Relaxed structures: WMoS3Se

In a sheet of WMoS3Se, a fraction x of the Mo atoms was replaced by Sn. Every composition used one cell of 12 atoms with 2 of these sites, and the atoms and the in-plane lattice relaxed.

A sheet of WMoS3Se, relaxed in PBE (GPAW):
12
Lattice="5.5697 3.2205 0 -5.5697 3.2205 0 0 0 16.2904" pbc="T T F"
Se 0.931 1.61 6.499
Se 0.931 4.831 6.499
S -1.856 3.221 6.668
S 3.714 3.221 6.668
Mo -2.765 1.61 8.22
W -0.021 3.221 8.223
W 5.548 3.221 8.223
Mo -2.765 4.831 8.22
S 0.927 1.61 9.756
S -1.857 3.221 9.788
S 3.712 3.221 9.788
S 0.927 4.831 9.756

A sheet of W2SnMoS6Se2, relaxed in PBE (GPAW):
12
Lattice="5.8886 3.3951 0 -5.8886 3.3951 0 0 0 16.3123" pbc="T T F"
Se 0.872 1.698 6.52
Se 0.984 5.093 6.583
S -1.896 3.296 6.695
S 3.993 3.494 6.695
W -0.047 0.031 8.228
Mo -2.863 1.698 8.224
W -0.047 3.364 8.228
Sn -2.938 5.093 8.279
S 0.975 5.093 9.668
S 0.831 1.698 9.756
S -1.894 3.284 9.797
S 3.995 3.507 9.797

A sheet of WSnS3Se, relaxed in PBE (GPAW):
12
Lattice="6.4917 3.4186 0 -6.4917 3.4186 0 0 0 16.3258" pbc="T T F"
Se 0.857 1.709 6.628
S -1.832 3.419 6.645
S 4.659 3.419 6.645
Se 0.857 5.128 6.628
Sn -3.205 1.709 8.119
Sn -3.205 5.128 8.119
W -0.094 3.419 8.334
W 6.398 3.419 8.334
S 0.83 1.709 9.773
S -1.966 3.419 9.779
S 4.525 3.419 9.779
S 0.83 5.128 9.773
